Computed properties of LaYNi4Si4 (Cmmm)

This crystal was derived from YCu2Si2 (I4/mmm) by replacing 50% of the Y by La in an ordered pattern, then replacing Cu by Ni.

Method
Our DFT code relaxed the cell in r2SCAN, with our DFT code's soft PAW datasets, plane waves to 500 eV, Gaussian smearing of 0.1 eV. A copy was also relaxed with the hybrid HSE06 (our DFT code), PBEsol (our DFT code) and the machine-learned potential PET-OMat-S.

Computing times, on virtual CPUs of a shared AMD EPYC server
Method | k-points | One run
r2SCAN (our DFT code) | 7×6×7 | 79 s on 1 CPU
r2SCAN (VASP) | 7×6×7 | not given
PBEsol (our DFT code) | 7×6×7 | 44 s on 1 CPU
r2SCAN+rVV10 (our DFT code) | 7×6×7 | 53 s on 1 CPU
mBEEF (VASP) | 7×6×7 | not given
HISS (our DFT code) | 7×6×7 | 76 s on 8 CPUs
HSE06 (our DFT code) | 7×6×7 | 76 s on 8 CPUs
PET-OMat-S | n/a | under 1 s on 1 CPU
PBEsol+DMFT (w2dynamics) | 8×8×6 | not given
One run is the wall time to compute the 10-atom cell from scratch, at fixed geometry with those k-points, plus any analysis of its bands, orbitals and charges, which differs between methods. DMFT's k-points and times are for primitive cells, which can have fewer atoms, and one run covers its bands and all the iterations of its loop.

The properties listed below are for a state with no moment on Ni. HSE06 tends to make a metal's bands too wide and its moments too large, so a GGA is often nearer to measurement. The density of states is a broadened average over interpolated bands, and can be 20% or more from the value at the Fermi level itself.

Properties
Property | r2SCAN | HSE06 | PBEsol | PET-OMat-S
Formation energy (eV/atom) | −0.819 | −0.836 | −0.868 | −0.813
Volume per atom (Å³) | 15.53 | 15.45 | 15.22 | 15.65
Bulk modulus (GPa) | n/a | n/a | 140 | 126
Density of states at E_F (states/eV per atom) | 0.66 | 0.45 | 0.70 | n/a
Shear modulus (GPa) | n/a | n/a | 68 | 64
Debye temperature from elasticity (K) | n/a | n/a | 443 | 431
Highest phonon at Γ (cm⁻¹) | n/a | n/a | 363 | 354

It has no band gap in r2SCAN. It has none in HISS or HSE06 either. Dynamical mean-field theory (PBEsol+DMFT in w2dynamics; U = 8.5 eV and J = 0.93 eV on Ni d; no 4f states) describes the paramagnet at 600 K. Such results depend on U and J. The paramagnet is a Fermi liquid. It has a mass enhancement of 1.2 and no large unscreened d moment.

Stability
At 0 K, PBEsol finds no imaginary vibration at the zone centre.

Structure
{"space_group": "Cmmm (No. 65)", "abc_angstrom": [5.689, 9.562, 5.71], "angles": [90, 90, 90], "sites": [["Si", "4j", 0, 0.1301, 0.5], ["Si", "4i", 0, 0.367, 0], ["Ni", "8m", 0.25, 0.25, 0.2545], ["La", "2a", 0, 0, 0], ["Y", "2c", 0, 0.5, 0.5]]}